Relaxed structures: Al7As4Sb3

In Al7As4Sb3, one Al atom in 21 (site 6 of 7) was replaced by Si or Ga. All runs used one cell of 42 atoms, in which the atoms and the lattice relaxed.

Al7As4Sb3 (R3m), relaxed in r2SCAN (VASP):
{"group": "R3m", "cell": {"a": 4.166, "c": 71.617}, "sites": [["Al", "3a", 0, 0, 0.0027], ["Al", "3a", 0, 0, 0.1376], ["Al", "3a", 0, 0, 0.2911], ["Al", "3a", 0, 0, 0.426], ["Al", "3a", 0, 0, 0.5733], ["Al", "3a", 0, 0, 0.7144], ["Al", "3a", 0, 0, 0.8555], ["As", "3a", 0, 0, 0.0371], ["As", "3a", 0, 0, 0.3255], ["As", "3a", 0, 0, 0.4604], ["As", "3a", 0, 0, 0.7488], ["Sb", "3a", 0, 0, 0.1748], ["Sb", "3a", 0, 0, 0.6104], ["Sb", "3a", 0, 0, 0.8926]]}

Si substituting for Al (site 6 of 7) in Al7As4Sb3 (R3m), 1 in 21, spin-polarized, relaxed in PBEsol (VASP):
42
Lattice="-6.2593 -3.613 0.0001 -6.26 3.6142 0.0002 2.0872 -1.2051 -23.6958" pbc="T T T"
Al -10.429 -1.202 -23.485
Al -6.259 -1.208 -23.485
Al -2.088 -1.203 -23.485
As -10.425 -1.199 -21.015
As -6.259 -1.212 -21.015
As -2.093 -1.201 -21.016
Al -8.333 0.008 -20.289
Al -4.184 0.007 -20.29
Al 0 -0.014 -20.289
As -8.333 0.009 -17.813
As -4.185 0.007 -17.814
As 0 -0.016 -17.813
Si -6.258 1.204 -17.172
Al -4.172 -2.41 -17.079
Al -2.085 1.205 -17.079
As -6.259 1.205 -14.761
As -4.172 -2.409 -14.642
As -2.086 1.205 -14.642
Al -10.429 -1.202 -13.968
Al -6.259 -1.208 -13.968
Al -2.089 -1.203 -13.968
Sb -6.26 -1.186 -11.305
Sb -2.071 -1.213 -11.304
Sb -4.189 2.401 -11.305
Al -6.259 -3.601 -10.305
Al -8.357 -0.006 -10.305
Al -4.163 -0.006 -10.305
Sb -6.259 -3.607 -7.65
Sb -8.351 -0.003 -7.649
Sb -4.169 -0.002 -7.65
Al -6.26 1.205 -6.662
Al -4.172 -2.408 -6.645
Al -2.087 1.204 -6.645
Sb -4.172 -2.407 -3.992
Sb -6.262 1.206 -4.005
Sb -2.087 1.203 -3.992
Al -6.26 -1.201 -2.997
Al -2.084 -1.206 -2.989
Al -4.176 2.408 -2.997
As -6.259 -1.203 -0.533
As -2.085 -1.205 -0.523
As -4.174 2.409 -0.533

Ga substituting for Al (site 6 of 7) in Al7As4Sb3 (R3m), 1 in 21, relaxed in PBEsol (VASP):
42
Lattice="-6.2447 -3.6053 0.0001 -6.2447 3.6054 0.0002 2.0822 -1.2022 -23.8548" pbc="T T T"
Al -6.244 -1.202 -23.663
Al -2.081 -1.202 -23.664
Al -4.162 2.403 -23.663
As -6.244 -1.203 -21.197
As -2.081 -1.202 -21.198
As -4.162 2.404 -21.197
Al -8.324 0.001 -20.444
Al -4.164 0.001 -20.444
Al 0.001 -0.003 -20.444
As -8.325 0.001 -17.98
As -4.164 0.001 -17.98
As 0 -0.002 -17.98
Al -4.163 -2.404 -17.225
Ga -6.244 1.202 -17.219
Al -2.081 1.202 -17.225
As -4.163 -2.404 -14.759
As -6.245 1.202 -14.755
As -2.081 1.202 -14.759
Al -10.406 -1.201 -14.007
Al -6.245 -1.203 -14.008
Al -2.083 -1.201 -14.008
Sb -6.245 -1.201 -11.346
Sb -2.081 -1.202 -11.346
Sb -4.164 2.403 -11.346
Al -8.327 0 -10.342
Al -4.163 0 -10.342
Al 0 0.001 -10.342
Sb -8.326 0 -7.687
Sb -4.163 0 -7.687
Sb 0 0 -7.687
Al -4.163 -2.404 -6.683
Al -6.244 1.202 -6.684
Al -2.081 1.201 -6.683
Sb -4.163 -2.404 -4.03
Sb -6.244 1.202 -4.03
Sb -2.081 1.201 -4.03
Al -6.244 -1.202 -3.023
Al -2.081 -1.202 -3.023
Al -4.163 2.403 -3.023
As -6.245 -1.202 -0.56
As -2.081 -1.202 -0.56
As -4.163 2.404 -0.56

Ga substituting for Al (site 6 of 7) in Al7As4Sb3 (R3m), 1 in 21, relaxed in r2SCAN (VASP):
42
Lattice="-6.2499 -3.6083 0.0001 -6.2499 3.6084 0.0002 2.0838 -1.2031 -23.8717" pbc="T T T"
Al -6.25 -1.203 -23.679
Al -2.083 -1.203 -23.679
Al -4.166 2.405 -23.679
As -6.249 -1.203 -21.215
As -2.083 -1.203 -21.215
As -4.166 2.405 -21.215
Al -8.331 0 -20.459
Al -4.167 0 -20.459
Al 0.001 -0.002 -20.459
As -6.249 -3.604 -17.999
As -8.337 -0.003 -17.998
As -4.162 -0.003 -17.999
Al -4.166 -2.406 -17.235
Ga -6.249 1.202 -17.239
Al -2.083 1.202 -17.235
As -4.166 -2.406 -14.772
As -6.25 1.203 -14.769
As -2.083 1.203 -14.772
Al -10.415 -1.202 -14.019
Al -6.25 -1.204 -14.019
Al -2.084 -1.203 -14.019
Sb -6.25 -1.202 -11.351
Sb -2.083 -1.203 -11.352
Sb -4.167 2.405 -11.351
Al -8.333 0 -10.348
Al -4.166 0 -10.349
Al 0 0 -10.349
Sb -8.333 0 -7.688
Sb -4.166 0 -7.689
Sb 0 0 -7.689
Al -4.166 -2.406 -6.687
Al -6.25 1.203 -6.687
Al -2.083 1.203 -6.687
Sb -4.167 -2.406 -4.029
Sb -6.25 1.203 -4.029
Sb -2.083 1.203 -4.029
Al -6.25 -1.203 -3.023
Al -2.083 -1.203 -3.024
Al -4.167 2.406 -3.023
As -6.25 -1.203 -0.562
As -2.084 -1.203 -0.563
As -4.167 2.406 -0.562
